Relaxed structures: In4Al2N3As3

In In4Al2N3As3, every As atom was replaced by P or Sb. Each began in the structure of In4Al2N3As3, and the atoms and the lattice relaxed within its symmetry.

In4Al2N3P3 (P3m1), unstable to distortion according to a learned potential, relaxed in r2SCAN (VASP):
{"group": "P3m1", "cell": {"a": 3.728, "c": 18.5}, "sites": [["Al", "1b", "1/3", "2/3", 0.3399], ["Al", "1b", "1/3", "2/3", 0.6566], ["In", "1b", "1/3", "2/3", 0.9976], ["In", "1c", "2/3", "1/3", 0.1976], ["In", "1c", "2/3", "1/3", 0.4723], ["In", "1c", "2/3", "1/3", 0.8464], ["N", "1b", "1/3", "2/3", 0.4397], ["N", "1c", "2/3", "1/3", 0.3159], ["N", "1c", "2/3", "1/3", 0.9635], ["P", "1b", "1/3", "2/3", 0.1354], ["P", "1b", "1/3", "2/3", 0.7839], ["P", "1c", "2/3", "1/3", 0.6111]]}

In4Al2N3P3 (P3m1), unstable to distortion according to a learned potential, relaxed in PBEsol (VASP):
{"group": "P3m1", "cell": {"a": 3.71, "c": 18.504}, "sites": [["Al", "1b", "1/3", "2/3", 0.3392], ["Al", "1b", "1/3", "2/3", 0.6566], ["In", "1b", "1/3", "2/3", 0.9976], ["In", "1c", "2/3", "1/3", 0.1982], ["In", "1c", "2/3", "1/3", 0.472], ["In", "1c", "2/3", "1/3", 0.8474], ["N", "1b", "1/3", "2/3", 0.4395], ["N", "1c", "2/3", "1/3", 0.316], ["N", "1c", "2/3", "1/3", 0.9639], ["P", "1b", "1/3", "2/3", 0.1352], ["P", "1b", "1/3", "2/3", 0.784], ["P", "1c", "2/3", "1/3", 0.6102]]}

In4Al2N3Sb3 (P3m1), unstable to distortion according to a learned potential, relaxed in r2SCAN (VASP):
{"group": "P3m1", "cell": {"a": 3.356, "c": 25.956}, "sites": [["Al", "1b", "1/3", "2/3", 0.3545], ["Al", "1b", "1/3", "2/3", 0.6508], ["In", "1b", "1/3", "2/3", 0.9989], ["In", "1c", "2/3", "1/3", 0.2481], ["In", "1c", "2/3", "1/3", 0.4579], ["In", "1c", "2/3", "1/3", 0.882], ["N", "1b", "1/3", "2/3", 0.4281], ["N", "1c", "2/3", "1/3", 0.3374], ["N", "1c", "2/3", "1/3", 0.9652], ["Sb", "1b", "1/3", "2/3", 0.1092], ["Sb", "1b", "1/3", "2/3", 0.7545], ["Sb", "1c", "2/3", "1/3", 0.5734]]}

In4Al2N3Sb3 (P3m1), unstable to distortion according to a learned potential, relaxed in PBEsol (VASP):
{"group": "P3m1", "cell": {"a": 3.349, "c": 24.959}, "sites": [["Al", "1b", "1/3", "2/3", 0.3491], ["Al", "1b", "1/3", "2/3", 0.656], ["In", "1b", "1/3", "2/3", 0.001], ["In", "1c", "2/3", "1/3", 0.2387], ["In", "1c", "2/3", "1/3", 0.4569], ["In", "1c", "2/3", "1/3", 0.8798], ["N", "1b", "1/3", "2/3", 0.4257], ["N", "1c", "2/3", "1/3", 0.3313], ["N", "1c", "2/3", "1/3", 0.9657], ["Sb", "1b", "1/3", "2/3", 0.1156], ["Sb", "1b", "1/3", "2/3", 0.7655], ["Sb", "1c", "2/3", "1/3", 0.5745]]}

In4Al2N3P3 (P3m1), held on the lattice of In4Al2N3As3, relaxed in r2SCAN (VASP):
{"group": "P3m1", "cell": {"a": 3.791, "c": 18.954}, "sites": [["Al", "1b", "1/3", "2/3", 0.3407], ["Al", "1b", "1/3", "2/3", 0.657], ["In", "1b", "1/3", "2/3", 0.9973], ["In", "1c", "2/3", "1/3", 0.1977], ["In", "1c", "2/3", "1/3", 0.4723], ["In", "1c", "2/3", "1/3", 0.8461], ["N", "1b", "1/3", "2/3", 0.4391], ["N", "1c", "2/3", "1/3", 0.3152], ["N", "1c", "2/3", "1/3", 0.9624], ["P", "1b", "1/3", "2/3", 0.1361], ["P", "1b", "1/3", "2/3", 0.7845], ["P", "1c", "2/3", "1/3", 0.6116]]}

In4Al2N3P3 (P3m1), held on the lattice of In4Al2N3As3, relaxed in PBEsol (VASP):
{"group": "P3m1", "cell": {"a": 3.766, "c": 19.033}, "sites": [["Al", "1b", "1/3", "2/3", 0.34], ["Al", "1b", "1/3", "2/3", 0.6573], ["In", "1b", "1/3", "2/3", 0.9973], ["In", "1c", "2/3", "1/3", 0.1984], ["In", "1c", "2/3", "1/3", 0.4722], ["In", "1c", "2/3", "1/3", 0.8472], ["N", "1b", "1/3", "2/3", 0.4388], ["N", "1c", "2/3", "1/3", 0.315], ["N", "1c", "2/3", "1/3", 0.9627], ["P", "1b", "1/3", "2/3", 0.1357], ["P", "1b", "1/3", "2/3", 0.7846], ["P", "1c", "2/3", "1/3", 0.6108]]}
